Relaxed structures: Ti2AlN

The amount of Si in Ti2AlN was varied, by putting it in place of one Al atom in cells of 32 and 16 atoms. In each cell the atoms and the lattice relaxed.

Ti2AlN (P63/mmc), relaxed in HISS:
{"group": "P6_3/mmc", "cell": {"a": 2.953, "c": 13.502}, "sites": [["Al", "2c", "1/3", "2/3", 0.25], ["N", "2a", 0, 0, 0], ["Ti", "4f", "1/3", "2/3", 0.5856]]}

Si substituting for Al in Ti2AlN (P63/mmc), 12.5% Si, relaxed in r2SCAN:
{"group": "P-6m2", "cell": {"a": 5.947, "c": 13.524}, "sites": [["Al", "1f", "2/3", "1/3", 0.5], ["Al", "3j", 0.5027, 0.0054, 0], ["Al", "3k", 0.167, 0.334, 0.5], ["N", "2h", "1/3", "2/3", 0.2477], ["N", "6n", 0.3324, 0.1662, 0.2485], ["Si", "1a", 0, 0, 0], ["Ti", "2g", 0, 0, 0.3345], ["Ti", "2i", "2/3", "1/3", 0.1637], ["Ti", "6n", 0.0009, 0.5004, 0.3342], ["Ti", "6n", 0.1657, 0.3315, 0.1606]]}

Si substituting for Al in Ti2AlN (P63/mmc), 12.5% Si, relaxed in PBEsol:
{"group": "P-6m2", "cell": {"a": 5.918, "c": 13.451}, "sites": [["Al", "1f", "2/3", "1/3", 0.5], ["Al", "3j", 0.5025, 0.005, 0], ["Al", "3k", 0.167, 0.3339, 0.5], ["N", "2h", "1/3", "2/3", 0.2477], ["N", "6n", 0.3324, 0.1662, 0.2486], ["Si", "1a", 0, 0, 0], ["Ti", "2g", 0, 0, 0.334], ["Ti", "2i", "2/3", "1/3", 0.1642], ["Ti", "6n", 0.0008, 0.5004, 0.3337], ["Ti", "6n", 0.1657, 0.3313, 0.1613]]}

Si substituting for Al in Ti2AlN (P63/mmc), 12.5% Si, relaxed in HISS:
{"group": "P-6m2", "cell": {"a": 5.9, "c": 13.404}, "sites": [["Al", "1f", "2/3", "1/3", 0.5], ["Al", "3j", 0.5028, 0.0057, 0], ["Al", "3k", 0.1671, 0.3342, 0.5], ["N", "2h", "1/3", "2/3", 0.2477], ["N", "6n", 0.3323, 0.1661, 0.2485], ["Si", "1a", 0, 0, 0], ["Ti", "2g", 0, 0, 0.3342], ["Ti", "2i", "2/3", "1/3", 0.1638], ["Ti", "6n", 0.0009, 0.5005, 0.3341], ["Ti", "6n", 0.1657, 0.3314, 0.1605]]}

Si substituting for Al in Ti2AlN (P63/mmc), 12.5% Si, relaxed in HSE06:
{"group": "P-6m2", "cell": {"a": 5.922, "c": 13.462}, "sites": [["Al", "1f", "2/3", "1/3", 0.5], ["Al", "3j", 0.5027, 0.0055, 0], ["Al", "3k", 0.1671, 0.3342, 0.5], ["N", "2h", "1/3", "2/3", 0.2478], ["N", "6n", 0.3323, 0.1661, 0.2486], ["Si", "1a", 0, 0, 0], ["Ti", "2g", 0, 0, 0.3342], ["Ti", "2i", "2/3", "1/3", 0.164], ["Ti", "6n", 0.0009, 0.5004, 0.334], ["Ti", "6n", 0.1657, 0.3314, 0.161]]}

Si substituting for Al in Ti2AlN (P63/mmc), 25% Si, relaxed in r2SCAN:
16
Lattice="2.9753 0 0 -1.4877 2.5767 0 0 0 26.8331" pbc="T T T"
N 0 0 0.14
Ti 1.488 0.859 1.331
Si 0 1.718 3.354
Ti 1.488 0.859 5.377
N 0 0 6.568
Ti 0 1.718 7.724
Al 1.488 0.859 9.959
Ti 0 1.718 12.201
N 0 0 13.366
Ti 1.488 0.859 14.532
Al 0 1.718 16.771
Ti 1.488 0.859 19.01
N 0 0 20.176
Ti 0 1.718 21.341
Al 1.488 0.859 23.582
Ti 0 1.718 25.818

Si substituting for Al in Ti2AlN (P63/mmc), 25% Si, relaxed in PBEsol:
16
Lattice="2.9605 0 0 -1.4802 2.5638 0 0 0 26.6786" pbc="T T T"
N 0 0 0.138
Ti 1.48 0.855 1.316
Si 0 1.709 3.335
Ti 1.48 0.855 5.353
N 0 0 6.531
Ti 0 1.709 7.673
Al 1.48 0.855 9.902
Ti 0 1.709 12.138
N 0 0 13.289
Ti 1.48 0.855 14.442
Al 0 1.709 16.674
Ti 1.48 0.855 18.906
N 0 0 20.059
Ti 0 1.709 21.21
Al 1.48 0.855 23.446
Ti 0 1.709 25.676

Si substituting for Al in Ti2AlN (P63/mmc), 25% Si, relaxed in HISS:
16
Lattice="2.9472 0 0 -1.4736 2.5524 0 0 0 26.6739" pbc="T T T"
N 0 0 0.135
Ti 1.474 0.851 1.319
Si 0 1.702 3.334
Ti 1.474 0.851 5.35
N 0 0 6.534
Ti 0 1.702 7.677
Al 1.474 0.851 9.897
Ti 0 1.702 12.126
N 0 0 13.283
Ti 1.474 0.851 14.439
Al 0 1.702 16.671
Ti 1.474 0.851 18.903
N 0 0 20.059
Ti 0 1.702 21.216
Al 1.474 0.851 23.445
Ti 0 1.702 25.665

Si substituting for Al in Ti2AlN (P63/mmc), 25% Si, relaxed in HSE06:
16
Lattice="2.9605 0 0 -1.4803 2.5639 0 0 0 26.7459" pbc="T T T"
N 0 0 0.134
Ti 1.48 0.855 1.317
Si 0 1.709 3.343
Ti 1.48 0.855 5.37
N 0 0 6.552
Ti 0 1.709 7.696
Al 1.48 0.855 9.926
Ti 0 1.709 12.164
N 0 0 13.321
Ti 1.48 0.855 14.477
Al 0 1.709 16.716
Ti 1.48 0.855 18.955
N 0 0 20.111
Ti 0 1.709 21.269
Al 1.48 0.855 23.507
Ti 0 1.709 25.736
